Relaxed structures from a DFT study of interstitial O in Si2CN4 (Aea2)

They can include metastable forms and reference structures, such as a clean host or a free molecule. Learned potentials proposed many of the starting structures, and made any amorphous part.

A periodic cell (C24N96OSi48), relaxed in r2SCAN:
169
Lattice="0 -13.9259 0 0 0 -14.5487 10.9346 -6.963 -7.2743" pbc="T T T"
N 10.762 -8.124 -21.621
N 10.278 -17.103 -21.027
Si 7.692 -18.017 -19.397
Si 10.437 -16.723 -19.362
Si 8.729 -9.735 -19.399
C 8.221 -6.912 -19.174
N 8.091 -5.715 -19.159
N 10.828 -15.098 -19.113
N 8.354 -8.111 -19.129
N 10.243 -10.101 -18.651
N 8.908 -17.057 -18.63
N 7.513 -10.707 -18.648
Si 8.744 -16.723 -16.952
Si 7.675 -11.086 -16.979
Si 4.947 -9.754 -16.966
Si 10.403 -9.763 -16.97
Si 6.003 -4.118 -16.993
C 5.471 -6.935 -16.75
N 8.362 -15.103 -16.66
C 8.203 -13.909 -16.728
N 8.04 -12.716 -16.736
N 5.335 -8.132 -16.714
N 10.779 -8.142 -16.678
N 5.606 -5.737 -16.73
N 4.785 -3.141 -16.257
N 7.522 -17.708 -16.239
N 10.253 -17.089 -16.194
N 6.163 -10.727 -16.222
N 3.438 -10.109 -16.208
N 8.893 -10.135 -16.218
Si 7.655 -18.094 -14.568
Si 4.919 -16.722 -14.583
Si 6.007 -11.107 -14.552
Si 2.187 -4.121 -14.554
Si 10.382 -16.757 -14.505
Si 0.564 -11.084 -14.523
Si 3.298 -9.752 -14.529
Si 8.731 -9.807 -14.536
N 5.272 -15.104 -14.293
C 0.033 -13.9 -14.327
C 5.437 -13.912 -14.331
C 10.916 -13.937 -14.283
N 5.594 -12.72 -14.308
N 2.985 -8.116 -14.269
C 8.151 -7.002 -14.316
C 2.74 -6.936 -14.306
N 2.49 -5.756 -14.285
N 7.968 -5.811 -14.325
N 10.707 -15.123 -14.207
N 0.248 -12.717 -14.244
N 8.325 -8.194 -14.244
N 6.135 -17.691 -13.86
N 8.875 -17.175 -13.769
N 7.531 -10.81 -13.796
N 2.071 -10.698 -13.775
N 10.255 -10.157 -13.803
N 4.809 -10.135 -13.787
N 0.68 -3.742 -13.802
N 3.417 -3.169 -13.811
Si 5.9 -4.196 -12.224
Si 8.666 -16.886 -12.074
Si 7.664 -11.221 -12.127
Si 2.22 -11.083 -12.104
Si 4.97 -9.796 -12.108
Si 10.389 -9.818 -12.125
N 5.31 -5.78 -12.133
Si 0.52 -4.112 -12.13
Si 3.257 -2.8 -12.136
C 5.349 -6.98 -12.005
N 2.896 -15.1 -11.873
C 8.098 -14.073 -11.865
C 2.745 -13.904 -11.895
N 7.975 -12.871 -11.893
N 2.597 -12.709 -11.858
C 10.908 -6.999 -11.879
C 0.012 -6.935 -11.88
N 0.131 -5.736 -11.864
N 8.211 -15.274 -11.786
N 5.378 -8.175 -11.831
N 10.658 -8.178 -11.831
N 7.435 -17.943 -11.435
N 10.217 -17.179 -11.361
N 6.163 -10.803 -11.364
N 8.903 -10.283 -11.373
N 3.445 -10.125 -11.361
N 2.04 -3.766 -11.387
N 4.776 -3.173 -11.399
N 0.711 -10.729 -11.338
Si 7.371 -18.562 -9.838
N 7.067 -6.298 -9.818
Si 4.941 -16.755 -9.72
Si 10.474 -16.724 -9.726
Si 0.547 -11.09 -9.666
Si 5.982 -11.14 -9.681
Si 8.74 -9.907 -9.707
Si 3.281 -9.76 -9.689
Si 2.202 -4.127 -9.714
C 7.735 -7.293 -9.639
N 10.844 -15.106 -9.536
C 2.752 -6.942 -9.467
N 5.366 -15.149 -9.419
C 0.011 -13.911 -9.435
C 5.451 -13.947 -9.443
N 0.18 -12.718 -9.404
N 5.533 -12.744 -9.399
N 8.376 -8.285 -9.415
N 2.897 -8.138 -9.423
N 2.602 -5.746 -9.447
O 8.807 -18.461 -9.034
N 6.115 -17.775 -8.972
N 10.256 -10.182 -8.951
N 0.684 -3.785 -8.962
N 3.41 -3.14 -8.975
N 8.965 -16.972 -8.908
N 7.514 -10.843 -8.938
N 2.066 -10.728 -8.931
N 4.8 -10.115 -8.941
Si 2.21 -11.091 -7.258
Si 10.396 -9.752 -7.291
Si 4.933 -9.742 -7.266
Si 0.54 -4.154 -7.288
Si 6.028 -4.115 -7.273
Si 3.268 -2.802 -7.295
Si 8.781 -16.677 -7.212
Si 7.663 -11.084 -7.243
N 2.898 -15.106 -7
N 8.495 -15.044 -7.003
C 2.744 -13.91 -7.03
C 8.253 -13.865 -6.968
N 2.591 -12.716 -6.995
N 5.277 -8.109 -7.011
C 5.502 -6.925 -6.998
N 0.185 -5.785 -7.023
N 8.021 -12.689 -6.87
N 5.736 -5.744 -6.917
N 7.527 -17.617 -6.516
N 0.691 -10.75 -6.508
N 6.151 -10.7 -6.512
N 3.422 -10.116 -6.513
N 8.881 -10.091 -6.531
N 2.058 -3.784 -6.547
N 4.788 -3.159 -6.549
Si 4.947 -16.717 -4.872
Si 2.219 -4.13 -4.871
Si 0.536 -11.142 -4.84
Si 5.997 -11.072 -4.841
Si 3.259 -9.765 -4.837
N 5.314 -15.089 -4.614
C 5.473 -13.894 -4.626
N 0.218 -12.782 -4.597
N 5.632 -12.7 -4.581
N 2.882 -8.144 -4.562
C 2.741 -6.948 -4.613
N 2.598 -5.751 -4.6
N 6.167 -17.679 -4.115
N 2.04 -10.732 -4.083
N 4.775 -10.117 -4.089
N 0.713 -3.769 -4.111
N 3.433 -3.158 -4.124
Si 2.227 -11.089 -2.406
Si 0.561 -4.134 -2.438
Si 3.269 -2.797 -2.45
C 0.055 -6.949 -2.253
N 2.88 -15.103 -2.188
C 2.749 -13.905 -2.198
N 0.197 -5.758 -2.187
N 2.618 -12.709 -2.149
N 0.719 -10.729 -1.653
N 2.064 -3.769 -1.686

A periodic cell (C24N96OSi48, charge -1, atomic moments summing to 0.8 μB), relaxed in r2SCAN:
169
Lattice="0 -13.9259 0 0 0 -14.5487 10.9346 -6.963 -7.2743" pbc="T T T"
N 10.794 -8.157 -21.572
N 10.252 -17.102 -21.073
Si 7.663 -18.03 -19.397
Si 10.404 -16.737 -19.398
Si 8.711 -9.769 -19.397
O 7.165 -14.287 -19.202
C 10.931 -13.918 -19.164
C 8.195 -6.936 -19.172
N 10.809 -15.117 -19.143
N 8.355 -8.132 -19.137
N 8.041 -5.74 -19.149
N 7.515 -10.752 -18.655
N 10.243 -10.122 -18.656
N 8.895 -17.082 -18.639
Si 8.733 -16.724 -16.964
Si 7.671 -11.123 -16.988
Si 4.946 -9.79 -16.994
Si 10.398 -9.78 -16.977
Si 5.998 -4.137 -16.993
C 5.472 -6.966 -16.751
C 8.225 -13.925 -16.687
N 8.084 -12.727 -16.661
N 5.306 -8.159 -16.704
N 10.782 -8.158 -16.702
N 5.637 -5.771 -16.733
N 8.394 -15.116 -16.592
N 7.513 -17.709 -16.23
N 10.253 -17.108 -16.222
N 6.162 -10.749 -16.226
N 3.432 -10.161 -16.23
N 8.885 -10.134 -16.232
N 4.775 -3.193 -16.222
Si 7.666 -18.073 -14.558
Si 4.931 -16.751 -14.556
Si 0.533 -11.103 -14.552
Si 6.002 -11.113 -14.56
Si 3.272 -9.791 -14.56
Si 8.732 -9.788 -14.557
Si 2.197 -4.148 -14.552
Si 10.407 -16.75 -14.548
N 5.303 -15.126 -14.28
N 10.782 -15.127 -14.271
C 0.011 -13.925 -14.322
C 5.463 -13.931 -14.316
C 10.933 -13.931 -14.311
N 0.164 -12.73 -14.286
N 5.622 -12.737 -14.281
N 2.899 -8.163 -14.295
N 8.352 -8.164 -14.277
C 2.736 -6.969 -14.318
C 8.194 -6.969 -14.313
N 2.573 -5.775 -14.281
N 8.036 -5.775 -14.286
N 6.153 -17.713 -13.801
N 8.889 -17.114 -13.803
N 2.051 -10.751 -13.802
N 7.514 -10.753 -13.803
N 4.783 -10.148 -13.803
N 10.248 -10.143 -13.805
N 0.682 -3.786 -13.801
N 3.419 -3.186 -13.799
Si 8.735 -16.756 -12.128
Si 2.204 -11.104 -12.126
Si 7.669 -11.115 -12.129
Si 4.939 -9.79 -12.129
Si 10.403 -9.792 -12.127
Si 0.52 -4.138 -12.124
Si 5.998 -4.146 -12.127
Si 3.262 -2.823 -12.127
N 2.891 -15.121 -11.863
N 8.357 -15.131 -11.86
C 2.734 -13.926 -11.893
C 8.199 -13.936 -11.891
N 2.577 -12.732 -11.863
N 8.041 -12.741 -11.861
N 5.311 -8.162 -11.865
N 10.776 -8.167 -11.86
C 5.466 -6.967 -11.893
N 5.621 -5.772 -11.861
N 0.139 -5.758 -11.85
N 7.512 -17.718 -11.376
N 10.25 -17.116 -11.385
N 6.155 -10.753 -11.378
N 0.691 -10.749 -11.377
N 3.426 -10.142 -11.374
N 8.886 -10.149 -11.379
N 2.041 -3.784 -11.376
N 4.777 -3.182 -11.378
Si 7.666 -18.077 -9.698
Si 10.411 -16.757 -9.711
Si 4.933 -16.746 -9.7
Si 0.534 -11.106 -9.7
Si 6 -11.105 -9.697
Si 3.272 -9.784 -9.695
Si 8.731 -9.791 -9.702
Si 2.2 -4.143 -9.7
N 10.783 -15.129 -9.459
C 0.005 -13.926 -9.462
C 5.46 -13.925 -9.468
C 2.73 -6.965 -9.47
C 8.195 -6.972 -9.472
N 5.299 -15.119 -9.444
N 0.163 -12.732 -9.436
N 5.619 -12.73 -9.441
N 2.889 -8.159 -9.441
N 8.364 -8.164 -9.444
N 2.57 -5.77 -9.441
N 8.025 -5.78 -9.443
N 8.906 -17.141 -8.962
N 2.052 -10.751 -8.954
N 7.51 -10.741 -8.953
N 10.247 -10.143 -8.953
N 0.683 -3.789 -8.955
N 3.42 -3.182 -8.953
N 6.155 -17.705 -8.948
N 4.786 -10.137 -8.948
Si 8.745 -16.735 -7.294
Si 2.213 -11.109 -7.275
Si 7.67 -11.107 -7.271
Si 4.954 -9.79 -7.26
Si 10.398 -9.78 -7.276
Si 0.533 -4.149 -7.277
Si 5.992 -4.122 -7.26
Si 3.265 -2.815 -7.272
N 8.439 -15.095 -7.161
C 8.258 -13.908 -7.11
N 8.111 -12.713 -7.06
N 2.838 -15.125 -7.046
C 2.719 -13.927 -7.049
N 2.575 -12.731 -7.016
N 5.321 -8.152 -7.013
C 5.481 -6.956 -7.035
N 0.152 -5.773 -7.014
N 5.641 -5.76 -7.003
N 7.513 -17.671 -6.528
N 0.692 -10.758 -6.531
N 6.16 -10.767 -6.522
N 3.427 -10.138 -6.531
N 8.883 -10.119 -6.528
N 2.047 -3.793 -6.529
N 4.776 -3.154 -6.523
Si 0.54 -11.116 -4.856
Si 2.208 -4.158 -4.852
Si 4.924 -16.646 -4.836
Si 5.98 -11.216 -4.836
Si 3.282 -9.799 -4.848
C 5.927 -14 -4.576
N 0.15 -12.74 -4.595
N 2.877 -8.177 -4.581
C 2.72 -6.983 -4.617
N 2.554 -5.789 -4.592
C 0.001 -0.009 -4.62
N 5.083 -15.029 -4.492
N 5.477 -12.759 -4.521
N 6.149 -17.674 -4.109
N 2.053 -10.768 -4.106
N 4.797 -10.135 -4.115
N 0.686 -3.794 -4.105
N 3.412 -3.198 -4.098
Si 2.212 -11.126 -2.432
Si 0.531 -4.151 -2.428
Si 3.266 -2.82 -2.433
C 2.721 -13.943 -2.172
C 0 -6.971 -2.201
N 0.154 -5.776 -2.162
N 2.875 -15.136 -2.108
N 2.534 -12.752 -2.146
N 0.698 -10.747 -1.678
N 2.044 -3.796 -1.678

A periodic cell (C24N96OSi48, charge +1, atomic moments summing to 0.8 μB), relaxed in r2SCAN:
169
Lattice="0 -13.9259 0 0 0 -14.5487 10.9346 -6.963 -7.2743" pbc="T T T"
C 10.921 -6.956 -21.588
N 10.735 -8.147 -21.531
N 10.252 -17.129 -21.055
N 10.268 -12.929 -19.748
Si 7.653 -18.103 -19.388
Si 10.401 -16.834 -19.371
C 10.527 -14.072 -19.421
Si 8.721 -9.813 -19.402
C 8.219 -6.999 -19.164
N 7.986 -5.819 -19.161
N 10.77 -15.197 -19.066
N 8.46 -8.181 -19.112
N 7.493 -10.755 -18.658
N 10.242 -10.306 -18.683
N 6.153 -17.726 -18.62
N 8.89 -17.182 -18.625
Si 8.733 -16.787 -16.96
Si 7.661 -11.14 -16.987
Si 10.443 -9.885 -17.017
Si 4.94 -9.776 -16.973
Si 5.989 -4.15 -16.945
C 8.192 -13.964 -16.757
N 10.837 -8.249 -16.849
N 8.389 -15.153 -16.721
N 7.997 -12.774 -16.739
N 5.319 -8.157 -16.686
C 5.46 -6.961 -16.706
N 5.601 -5.765 -16.66
N 8.926 -10.208 -16.251
N 7.502 -17.724 -16.196
N 10.241 -17.171 -16.212
N 6.157 -10.752 -16.229
N 3.424 -10.131 -16.224
N 4.774 -3.163 -16.203
Si 10.39 -16.746 -14.551
Si 0.537 -11.104 -14.556
Si 6.002 -11.104 -14.553
Si 3.263 -9.782 -14.551
Si 8.745 -9.79 -14.587
Si 2.17 -4.155 -14.571
Si 7.664 -18.074 -14.522
Si 4.928 -16.741 -14.533
N 8.373 -8.155 -14.383
N 2.539 -5.78 -14.353
N 10.742 -15.105 -14.343
C 5.43 -13.923 -14.276
N 0.176 -12.732 -14.3
N 5.626 -12.735 -14.286
N 2.873 -8.165 -14.262
C 2.708 -6.974 -14.337
C 8.193 -6.965 -14.335
N 5.223 -15.112 -14.195
N 8.011 -5.776 -14.232
N 0.627 -3.809 -13.879
N 6.147 -17.695 -13.77
N 8.881 -17.1 -13.784
N 2.053 -10.763 -13.798
N 7.521 -10.739 -13.818
N 4.781 -10.131 -13.807
N 10.254 -10.121 -13.813
N 3.399 -3.21 -13.779
Si 0.11 -4.482 -12.406
Si 8.731 -16.707 -12.115
Si 2.205 -11.126 -12.128
Si 7.666 -11.072 -12.137
Si 4.918 -9.751 -12.138
Si 10.402 -9.74 -12.14
Si 6.012 -4.125 -12.095
Si 3.32 -2.76 -12.145
C 10.92 -20.844 -11.89
N 8.34 -15.084 -11.873
C 2.66 -13.967 -11.856
C 8.18 -13.889 -11.884
N 2.592 -12.773 -11.885
N 5.229 -8.107 -11.873
N 10.767 -8.114 -11.89
C 5.407 -6.917 -11.864
N 2.721 -15.18 -11.767
N 8.012 -12.697 -11.833
N 5.569 -5.721 -11.793
O 1.573 -4.944 -11.68
N 7.515 -17.676 -11.351
N 10.244 -17.052 -11.361
N 0.692 -10.827 -11.359
N 6.155 -10.681 -11.391
N 3.414 -10.158 -11.375
N 8.882 -10.097 -11.402
N 4.8 -3.107 -11.346
N 2.311 -3.901 -11.193
Si 7.678 -18.019 -9.67
Si 4.967 -16.657 -9.651
Si 10.404 -16.695 -9.684
Si 0.531 -11.179 -9.675
Si 5.983 -11.024 -9.717
Si 3.237 -9.783 -9.705
Si 8.712 -9.726 -9.733
C 10.924 -13.877 -9.454
C 5.464 -13.839 -9.481
N 5.565 -12.643 -9.468
N 2.811 -8.151 -9.48
N 8.336 -8.103 -9.469
C 8.186 -6.908 -9.461
C 0.044 -0.089 -9.518
N 10.79 -15.074 -9.412
N 5.356 -15.041 -9.443
N 0.196 -12.82 -9.417
C 2.792 -6.958 -9.358
N 8.033 -5.715 -9.39
Si 2.329 -4.172 -9.448
N 2.788 -5.757 -9.182
N 7.495 -10.684 -8.97
N 4.763 -10.067 -8.958
N 10.226 -10.077 -8.991
N 6.162 -17.649 -8.924
N 8.89 -17.047 -8.927
N 2.043 -10.765 -8.94
N 0.731 -3.848 -8.932
N 3.461 -3.054 -8.863
Si 2.199 -11.062 -7.25
Si 7.629 -11.099 -7.308
Si 4.922 -9.721 -7.277
Si 10.368 -9.748 -7.32
Si 8.742 -16.723 -7.241
Si 0.544 -4.144 -7.233
Si 6.001 -4.098 -7.249
Si 3.294 -2.73 -7.18
C 8.148 -13.926 -7.064
N 7.888 -12.754 -7.149
N 5.296 -8.1 -7.004
C 0 -6.955 -7.029
C 5.449 -6.906 -7.03
N 5.6 -5.712 -6.996
N 2.905 -15.057 -6.862
N 8.403 -15.098 -6.925
C 2.75 -13.863 -6.936
N 2.595 -12.672 -6.944
N 0.19 -5.766 -6.936
N 7.52 -17.698 -6.506
N 0.681 -10.715 -6.511
N 6.136 -10.701 -6.537
N 8.888 -10.193 -6.53
N 3.407 -10.07 -6.526
N 2.068 -3.751 -6.511
N 4.812 -3.115 -6.476
Si 5.975 -11.086 -4.866
Si 4.961 -16.713 -4.796
Si 0.522 -11.068 -4.835
Si 3.257 -9.737 -4.842
Si 2.212 -4.108 -4.828
C 5.473 -13.907 -4.586
N 0.135 -12.687 -4.557
N 5.582 -12.708 -4.626
C 2.735 -6.923 -4.58
N 5.366 -15.105 -4.484
N 2.886 -8.117 -4.548
N 2.584 -5.727 -4.549
N 2.042 -10.714 -4.099
N 4.773 -10.114 -4.103
N 0.685 -3.741 -4.11
N 3.427 -3.135 -4.082
Si 2.196 -11.081 -2.428
Si 0.514 -4.099 -2.439
Si 3.263 -2.782 -2.41
C 2.731 -13.897 -2.171
N 2.553 -12.706 -2.156
N 0.122 -5.715 -2.159
N 2.908 -15.088 -2.119
N 0.685 -10.714 -1.673
N 2.031 -3.745 -1.681

A periodic cell (C12N48OSi24, charge -2), relaxed in r2SCAN:
85
Lattice="10.9346 0 0 5.4673 -6.963 -7.2743 5.4673 6.963 -7.2743" pbc="T T T"
C 10.87 0.036 -14.314
C 16.536 -0.019 -14.32
N 14.102 -1.212 -12.041
C 13.793 -0.059 -11.971
N 19.358 -1.209 -11.804
C 19.167 -0.02 -11.838
N 13.517 1.131 -11.846
N 18.986 1.175 -11.818
N 12.767 -3.245 -11.082
Si 7.641 -4.124 -9.688
Si 10.416 -2.886 -9.731
Si 15.822 -2.823 -9.724
Si 11.47 2.773 -9.704
Si 8.708 4.129 -9.656
Si 14.156 4.207 -9.711
Si 13.092 -4.001 -9.633
N 16.224 -1.177 -9.595
Si 16.915 2.85 -9.643
N 10.774 -1.238 -9.466
C 10.978 -0.052 -9.463
C 16.346 0.024 -9.521
N 11.19 1.137 -9.392
N 16.464 1.22 -9.403
N 10.258 3.748 -8.993
N 15.666 3.849 -8.96
N 17.066 -3.737 -8.931
N 8.882 -3.188 -8.943
N 14.359 -3.132 -8.852
N 7.467 3.238 -8.913
N 12.958 3.227 -8.943
N 11.573 -3.834 -8.845
N 8.143 1.09 -7.656
Si 5.975 -4.111 -7.258
Si 8.724 -2.832 -7.262
C 8.261 -0.053 -7.302
Si 13.117 2.851 -7.274
Si 10.431 4.173 -7.333
Si 15.837 4.161 -7.272
Si 11.453 -4.17 -7.19
Si 14.197 -2.791 -7.192
Si 7.72 2.731 -7.155
N 11.059 5.751 -7.205
N 5.535 -5.727 -7.022
N 8.371 -1.217 -6.95
C 13.663 0.027 -6.999
N 13.534 1.223 -7.046
N 16.187 5.805 -7.002
N 13.793 -1.17 -6.896
N 11.111 -5.79 -6.839
N 8.906 3.975 -6.68
N 6.086 3.178 -6.578
N 7.507 -3.82 -6.522
N 12.981 -3.787 -6.467
N 10.225 -3.205 -6.481
N 15.722 -3.131 -6.474
N 11.592 3.152 -6.527
N 14.306 3.833 -6.525
O 7.926 2.265 -5.457
Si 6.227 2.788 -4.875
Si 11.442 2.783 -4.853
Si 8.641 3.935 -4.932
Si 7.668 -4.231 -4.847
Si 13.129 -4.16 -4.791
Si 10.37 -2.854 -4.811
Si 4.947 -2.811 -4.789
Si 14.22 4.1 -4.824
C 10.973 -0.054 -4.615
N 11.234 1.119 -4.639
N 5.362 -1.213 -4.484
N 10.747 -1.235 -4.531
C 5.544 -0.012 -4.515
N 5.705 1.177 -4.476
N 6.142 -3.859 -4.108
N 11.598 -3.813 -4.07
N 3.408 -3.173 -4.073
N 8.844 -3.196 -4.092
N 12.935 3.198 -4.09
N 10.157 3.616 -4.083
N 4.758 3.656 -4.105
C 8.197 0.1 -2.302
N 8.082 1.302 -2.329
N 2.991 -1.159 -2.177
N 8.322 -1.106 -2.236
C 2.738 0.017 -2.187
N 2.488 1.2 -2.145

A periodic cell (C12N48OSi24), relaxed in r2SCAN:
85
Lattice="10.9346 0 0 5.4673 -6.963 -7.2743 5.4673 6.963 -7.2743" pbc="T T T"
C 10.894 0.093 -14.316
N 13.943 -1.166 -11.935
N 19.17 -1.161 -11.915
C 13.713 0.016 -11.928
N 13.481 1.199 -11.865
C 19.185 0.039 -11.795
N 19.202 1.235 -11.604
Si 7.676 -4.128 -9.715
Si 13.125 -4.142 -9.724
Si 10.403 -2.756 -9.744
Si 15.869 -2.825 -9.712
Si 16.984 2.81 -9.676
Si 11.526 2.854 -9.724
Si 14.266 4.152 -9.735
Si 8.797 4.198 -9.637
N 16.144 -1.173 -9.476
C 10.969 0.037 -9.47
N 11.153 1.226 -9.475
N 10.784 -1.154 -9.4
C 16.379 0.009 -9.448
N 16.598 1.193 -9.361
N 11.573 -3.808 -9.047
N 8.913 -3.179 -8.962
N 13.045 3.184 -8.977
N 15.776 3.817 -8.968
N 17.115 -3.731 -8.947
N 14.367 -3.228 -8.93
N 7.577 3.173 -8.948
N 10.32 3.801 -8.937
N 10.279 -5.952 -7.643
Si 11.133 -4.486 -7.535
Si 6.03 -4.068 -7.264
Si 8.785 -2.817 -7.277
Si 14.275 -2.795 -7.27
Si 7.69 2.818 -7.268
Si 13.204 2.812 -7.303
Si 10.463 4.094 -7.256
Si 15.891 4.215 -7.299
C 10.56 6.842 -7.298
C 13.687 -0.013 -7.056
N 13.626 1.19 -7.063
N 16.199 5.86 -7.058
N 5.582 -5.673 -6.966
N 8.537 -1.174 -6.994
N 13.737 -1.22 -6.994
C 8.243 -0.002 -7.018
N 7.947 1.166 -6.983
O 12.574 -5.006 -6.915
N 10.829 5.722 -6.922
N 10.288 -3.337 -6.569
N 7.558 -3.761 -6.534
N 15.825 -2.999 -6.531
N 11.68 3.116 -6.54
N 6.188 3.271 -6.544
N 8.944 3.733 -6.524
N 14.38 3.821 -6.55
N 13.238 -3.839 -6.369
Si 7.716 -4.124 -4.86
Si 10.509 -2.907 -4.911
Si 11.497 2.766 -4.862
Si 5.998 2.93 -4.87
Si 8.774 4.148 -4.867
Si 14.177 4.196 -4.884
Si 5.007 -2.694 -4.833
N 10.92 -1.268 -4.754
Si 13.28 -4.139 -4.696
C 11.027 -0.068 -4.702
C 5.48 0.12 -4.592
N 11.136 1.133 -4.603
N 5.555 1.322 -4.603
N 5.396 -1.082 -4.517
N 4.779 3.921 -4.151
N 11.696 -3.841 -4.081
N 6.212 -3.706 -4.114
N 8.982 -3.2 -4.132
N 3.495 -3.044 -4.051
N 13.003 3.179 -4.118
N 7.511 3.261 -4.109
N 10.271 3.735 -4.105
N 8.022 1.179 -2.365
C 8.227 -0.002 -2.305
N 8.425 -1.189 -2.207
N 2.453 1.181 -2.241
C 2.71 0.012 -2.144
N 2.953 -1.163 -1.984

A periodic cell (C12N48OSi24, charge +1, atomic moments summing to 0.8 μB), relaxed in r2SCAN:
85
Lattice="10.9346 0 0 5.4673 -6.963 -7.2743 5.4673 6.963 -7.2743" pbc="T T T"
C 10.924 -0.003 -14.379
C 16.427 0.031 -14.36
N 19.242 -1.173 -11.955
C 19.138 0.029 -11.961
N 14.149 -1.053 -11.901
C 13.702 0.065 -11.917
N 13.266 1.186 -11.865
N 19.037 1.229 -11.913
Si 13.091 -3.847 -9.787
Si 10.347 -2.763 -9.751
Si 11.388 2.813 -9.751
Si 7.674 -4.132 -9.733
Si 15.904 -2.837 -9.735
Si 16.994 2.768 -9.741
Si 14.205 3.81 -9.724
Si 8.731 4.193 -9.728
C 10.795 0.047 -9.577
N 10.788 1.252 -9.593
N 10.789 -1.157 -9.511
N 16.39 -1.25 -9.48
C 16.523 -0.054 -9.517
N 16.67 1.14 -9.494
N 17.07 -3.862 -8.986
N 11.597 -3.706 -8.986
N 8.85 -3.106 -8.979
N 14.367 -3.098 -8.971
N 12.945 2.946 -8.975
N 7.54 3.188 -8.979
N 15.713 3.655 -8.976
N 10.266 3.87 -8.986
Si 5.999 -4.161 -7.3
Si 11.456 -4.095 -7.309
Si 8.717 -2.767 -7.296
Si 14.21 -2.81 -7.285
Si 13.096 2.75 -7.26
Si 7.684 2.867 -7.295
Si 15.84 4.126 -7.325
Si 10.418 4.184 -7.307
N 16.125 5.787 -7.211
N 11.069 -5.731 -7.112
N 5.704 -5.794 -6.966
N 13.847 -1.198 -6.997
N 8.373 -1.141 -6.996
C 13.659 -0.014 -6.955
C 8.218 0.056 -7.022
N 8.066 1.253 -6.98
N 10.871 5.793 -7.016
N 13.475 1.171 -6.84
N 7.507 -3.758 -6.563
N 12.974 -3.767 -6.564
N 15.719 -3.182 -6.554
N 6.151 3.225 -6.568
N 11.584 3.157 -6.554
N 14.315 3.785 -6.588
N 8.887 3.878 -6.574
N 10.238 -3.143 -6.549
Si 7.614 -4.134 -4.9
Si 13.163 -4.117 -4.888
Si 10.405 -2.838 -4.862
Si 4.931 -2.742 -4.892
Si 11.44 2.791 -4.874
Si 5.984 2.911 -4.893
Si 14.145 4.16 -4.906
Si 8.777 4.253 -4.908
N 5.267 -1.094 -4.706
C 5.517 0.085 -4.667
C 10.894 -0.026 -4.595
N 11.112 1.157 -4.604
N 5.776 1.262 -4.574
N 10.666 -1.21 -4.513
N 7.452 3.449 -4.159
N 11.639 -3.8 -4.135
N 6.152 -3.68 -4.117
N 8.898 -3.284 -4.125
N 3.421 -3.111 -4.137
N 12.948 3.189 -4.134
N 10.223 3.746 -4.123
N 4.724 3.815 -4.147
O 8.015 1.47 -2.649
N 2.852 -1.165 -2.152
C 2.769 0.036 -2.213
N 2.693 1.239 -2.208
N 8.246 -1.514 -2.072
C 8.319 -0.39 -1.743
N 8.306 0.848 -1.445

A periodic cell (C12N48OSi24, charge +1, net moment 1 μB), relaxed in HSE06:
85
Lattice="10.9346 0 0 5.4673 -6.963 -7.2743 5.4673 6.963 -7.2743" pbc="T T T"
C 10.962 0.036 -14.322
C 16.383 0.011 -14.31
C 13.637 -0.021 -11.885
C 19.171 -0.006 -11.878
N 13.581 1.166 -11.909
N 18.887 1.157 -11.867
N 13.681 -1.231 -11.808
N 19.454 -1.173 -11.841
Si 7.706 -4.144 -9.704
Si 10.485 -2.897 -9.744
Si 15.949 -2.713 -9.668
Si 11.493 2.758 -9.694
Si 16.931 2.903 -9.717
Si 8.767 4.144 -9.716
Si 14.184 4.17 -9.73
N 10.888 -1.263 -9.586
N 16.344 -1.098 -9.455
C 11.011 -0.07 -9.534
C 16.425 0.1 -9.474
Si 13.309 -4.16 -9.444
N 11.142 1.122 -9.444
N 16.502 1.293 -9.445
N 8.971 -3.221 -8.97
N 7.513 3.237 -8.964
N 12.998 3.185 -8.956
N 10.266 3.736 -8.953
N 15.713 3.893 -8.994
N 11.708 -3.827 -8.942
N 17.141 -3.723 -8.949
N 14.441 -3.039 -8.873
Si 6.049 -4.119 -7.281
Si 8.787 -2.819 -7.303
Si 7.66 2.809 -7.31
Si 13.142 2.837 -7.281
Si 10.409 4.149 -7.294
Si 15.871 4.213 -7.322
Si 11.51 -4.148 -7.25
Si 14.267 -2.742 -7.183
N 8.419 -1.188 -7.071
C 8.218 -0.007 -7.118
N 8.011 1.174 -7.123
N 13.394 1.188 -7.071
N 11.157 -5.779 -6.984
N 5.668 -5.745 -7.04
C 13.655 0.027 -6.977
N 5.322 5.812 -6.998
N 10.663 5.8 -7.033
N 13.907 -1.139 -6.828
N 6.12 3.169 -6.615
N 7.57 -3.783 -6.537
N 13.035 -3.772 -6.525
N 10.295 -3.16 -6.537
N 15.783 -3.165 -6.495
N 11.644 3.239 -6.518
N 8.893 3.747 -6.518
N 14.39 3.773 -6.526
N 4.873 1.001 -5.186
Si 5.601 2.504 -5.142
Si 7.721 -4.151 -4.867
Si 10.429 -2.768 -4.867
Si 8.829 4.233 -4.892
Si 13.153 -4.156 -4.848
Si 4.988 -2.884 -4.815
C 5.12 -0.134 -4.847
Si 11.492 2.856 -4.849
Si 14.229 4.155 -4.848
N 10.754 -1.125 -4.63
C 10.904 0.063 -4.631
N 11.038 1.257 -4.581
N 5.351 -1.251 -4.486
O 7.082 2.082 -4.411
N 6.206 -3.854 -4.098
N 11.654 -3.716 -4.114
N 3.468 -3.243 -4.095
N 8.914 -3.161 -4.122
N 13.001 3.205 -4.101
N 4.81 3.642 -4.136
N 10.297 3.875 -4.085
N 7.807 3.079 -3.929
N 2.988 -1.175 -2.233
N 8.277 -1.165 -2.223
C 2.759 0 -2.231
N 2.53 1.177 -2.185
C 8.285 0.021 -2.106
N 8.307 1.218 -1.942
